GdZn2Al2 (I4/mmm)

GdZn2Al2 was modelled from YZn2Al2 (I4/mmm) by replacing Y by Gd.

PBEsol: plane-wave DFT (our DFT code), gave the structure
HSE06: hybrid DFT (our DFT code), relaxed for itself
PET-OMat-S: machine-learned potential, relaxed for itself

Computing times, on virtual CPUs of a shared AMD EPYC server
Method | k-points | One run
PBEsol (our DFT code) | 10×10×10 | 55 s on 1 CPU
r2SCAN (our DFT code) | 10×10×10 | 66 s on 1 CPU
HSE06 (our DFT code) | 8×8×8 | 49 s on 8 CPUs
PET-OMat-S | n/a | under 1 s on 1 CPU
One run is the wall time to compute the 5-atom cell from scratch, at fixed geometry with those k-points, plus any analysis of its bands, orbitals and charges, which differs between methods.

PBEsol: Without U the 4f levels lie too near the Fermi level. HSE06: An open 4f shell can settle in one of several states, which need not be the lowest. HSE06 tends to make a metal's bands too wide and its moments too large, so a GGA is often nearer to measurement. The density of states is a broadened average over interpolated bands, and can be 20% or more from the value at the Fermi level itself. Bulk GdZn2Al2 was computed with parallel spins. At its relaxed geometry under PBEsol, the lower of two antiparallel starts ends within 15 meV per magnetic atom, so the true order is left open.

The crystal is tetragonal, I4/mmm (No. 139), with a = 4.079 Å, c = 10.851 Å. Its sites are Al 4d (0, 1/2, 1/4); Zn 4e (0, 0, 0.3909); Gd 2a (0, 0, 0).

Property | Method and value
Formation energy (eV/atom) | PBEsol gives −0.432, HSE06 gives −0.425, PET-OMat-S gives −0.423
Spin moment per atom (μB) | PBEsol gives 1.41, HSE06 gives 1.43
Volume per atom (Å³) | PBEsol gives 18.06, HSE06 gives 18.76, PET-OMat-S gives 18.80
Bulk modulus (GPa) | PBEsol gives 86, HSE06 gives 82, PET-OMat-S gives 76
Density of states at E_F (states/eV per atom) | PBEsol gives 0.30, HSE06 gives 0.21
Shear modulus (GPa) | PBEsol gives 55, HSE06 gives 53, PET-OMat-S gives 50
Debye temperature from elasticity (K) | PBEsol gives 372, HSE06 gives 368, PET-OMat-S gives 355

It has no band gap in PBEsol, and the states at the Fermi level are mainly Gd d and Al p. It has none in HSE06 either. r2SCAN-L in the program VASP has no result, as it failed a test of convergence.

At 0 K, PBEsol finds no imaginary vibration at the zone centre.